Relaxed structures: Nb5Si4

One point defect at a time was put into Nb5Si4: Si vacancy (8-fold site); Nb vacancy (7-fold site); B interstitial. The perfect cell has 36 atoms. Its lattice was held, and the atoms relaxed.

Nb5Si4 (P63/mcm), relaxed in r2SCAN:
{"group": "P6_3/mcm", "cell": {"a": 7.821, "c": 5.326}, "sites": [["Nb", "4d", "1/3", "2/3", 0], ["Nb", "6g", 0, 0.2707, 0.25], ["Si", "2b", 0, 0, 0], ["Si", "6g", 0, 0.3975, 0.75]]}

Nb5Si4 (P63/mcm), relaxed in PBEsol:
{"group": "P6_3/mcm", "cell": {"a": 7.778, "c": 5.292}, "sites": [["Nb", "4d", "1/3", "2/3", 0], ["Nb", "6g", 0, 0.2716, 0.25], ["Si", "2b", 0, 0, 0], ["Si", "6g", 0, 0.396, 0.75]]}

A neutral Si vacancy (8-fold site) in Nb5Si4 (P63/mcm), 36-atom cell, relaxed in r2SCAN:
{"group": "P-31m", "cell": {"a": 7.821, "c": 10.651}, "sites": [["Nb", "2c", "1/3", "2/3", 0], ["Nb", "2d", "1/3", "2/3", 0.5], ["Nb", "4h", "1/3", "2/3", 0.2488], ["Nb", "6k", 0, 0.2631, 0.1189], ["Nb", "6k", 0, 0.2707, 0.6245], ["Si", "1b", 0, 0, 0.5], ["Si", "2e", 0, 0, 0.2478], ["Si", "6k", 0, 0.3945, 0.8768], ["Si", "6k", 0, 0.3967, 0.3722]]}

A neutral Si vacancy (8-fold site) in Nb5Si4 (P63/mcm), 36-atom cell, relaxed in PBEsol:
{"group": "P-31m", "cell": {"a": 7.778, "c": 10.585}, "sites": [["Nb", "2c", "1/3", "2/3", 0], ["Nb", "2d", "1/3", "2/3", 0.5], ["Nb", "4h", "1/3", "2/3", 0.2489], ["Nb", "6k", 0, 0.263, 0.1186], ["Nb", "6k", 0, 0.2716, 0.6246], ["Si", "1b", 0, 0, 0.5], ["Si", "2e", 0, 0, 0.248], ["Si", "6k", 0, 0.3941, 0.8766], ["Si", "6k", 0, 0.3953, 0.3721]]}

A neutral Nb vacancy (7-fold site) in Nb5Si4 (P63/mcm), 36-atom cell, relaxed in r2SCAN:
{"group": "Amm2", "cell": {"a": 10.651, "b": 13.547, "c": 7.821}, "sites": [["Nb", "2a", 0, 0, 0.2724], ["Nb", "4c", 0.2577, 0, 0.736], ["Nb", "4d", 0, 0.136, 0.8598], ["Nb", "4e", 0.5, 0.1321, 0.8621], ["Nb", "8f", 0.1249, 0.1676, 0.4986], ["Nb", "8f", 0.2481, 0.1353, 0.1342], ["Nb", "8f", 0.3753, 0.1686, 0.496], ["Si", "2a", 0, 0, 0.6023], ["Si", "2b", 0.5, 0, 0.5837], ["Si", "4c", 0.1224, 0, 0.9988], ["Si", "4c", 0.2492, 0, 0.3974], ["Si", "4c", 0.3867, 0, 0.0298], ["Si", "4d", 0, 0.1974, 0.1975], ["Si", "4e", 0.5, 0.1919, 0.1975], ["Si", "8f", 0.2519, 0.1972, 0.7993]]}

A neutral Nb vacancy (7-fold site) in Nb5Si4 (P63/mcm), 36-atom cell, relaxed in PBEsol:
{"group": "Amm2", "cell": {"a": 10.585, "b": 13.472, "c": 7.778}, "sites": [["Nb", "2b", 0.5, 0, 0.2734], ["Nb", "4c", 0.2419, 0, 0.7356], ["Nb", "4d", 0, 0.1318, 0.8604], ["Nb", "4e", 0.5, 0.1365, 0.8596], ["Nb", "8f", 0.1246, 0.169, 0.4961], ["Nb", "8f", 0.2523, 0.136, 0.1343], ["Nb", "8f", 0.3751, 0.1674, 0.4987], ["Si", "2a", 0, 0, 0.5824], ["Si", "2b", 0.5, 0, 0.6041], ["Si", "4c", 0.1135, 0, 0.0319], ["Si", "4c", 0.2489, 0, 0.396], ["Si", "4c", 0.3774, 0, 0.9989], ["Si", "4d", 0, 0.1909, 0.1968], ["Si", "4e", 0.5, 0.1968, 0.1968], ["Si", "8f", 0.2482, 0.1965, 0.8001]]}

A neutral B interstitial in Nb5Si4 (P63/mcm), 36-atom cell, relaxed in r2SCAN:
{"group": "C2/m", "cell": {"a": 7.821, "b": 13.547, "c": 10.651, "beta": 90.0}, "sites": [["B", "2d", 0, 0.5, 0.5], ["Nb", "4g", 0, 0.3333, 0], ["Nb", "4h", 0, 0.3366, 0.5], ["Nb", "4i", 0.2268, 0.5, 0.6267], ["Nb", "4i", 0.2286, 0.5, 0.1165], ["Nb", "8j", 0.0014, 0.3284, 0.2473], ["Nb", "8j", 0.1301, 0.1347, 0.6281], ["Nb", "8j", 0.1398, 0.1354, 0.125], ["Si", "2a", 0, 0, 0], ["Si", "2c", 0, 0, 0.5], ["Si", "4i", 0.0015, 0, 0.7566], ["Si", "4i", 0.1008, 0.5, 0.8714], ["Si", "4i", 0.1147, 0.5, 0.3415], ["Si", "8j", 0.1977, 0.1979, 0.8775], ["Si", "8j", 0.201, 0.1987, 0.3782]]}

A neutral B interstitial in Nb5Si4 (P63/mcm), 36-atom cell, relaxed in PBEsol:
{"group": "C2/m", "cell": {"a": 7.778, "b": 13.472, "c": 10.585, "beta": 90.0}, "sites": [["B", "2a", 0, 0, 0], ["Nb", "4g", 0, 0.164, 0], ["Nb", "4h", 0, 0.1668, 0.5], ["Nb", "4i", 0.2261, 0, 0.1265], ["Nb", "4i", 0.2274, 0, 0.6159], ["Nb", "8j", 0.0013, 0.1714, 0.7474], ["Nb", "8j", 0.1309, 0.3647, 0.1278], ["Nb", "8j", 0.1399, 0.3641, 0.6252], ["Si", "2b", 0, 0.5, 0], ["Si", "2d", 0, 0.5, 0.5], ["Si", "4i", 0.0021, 0.5, 0.2561], ["Si", "4i", 0.1026, 0, 0.3718], ["Si", "4i", 0.1178, 0, 0.8419], ["Si", "8j", 0.1969, 0.3028, 0.3773], ["Si", "8j", 0.2002, 0.3019, 0.8778]]}
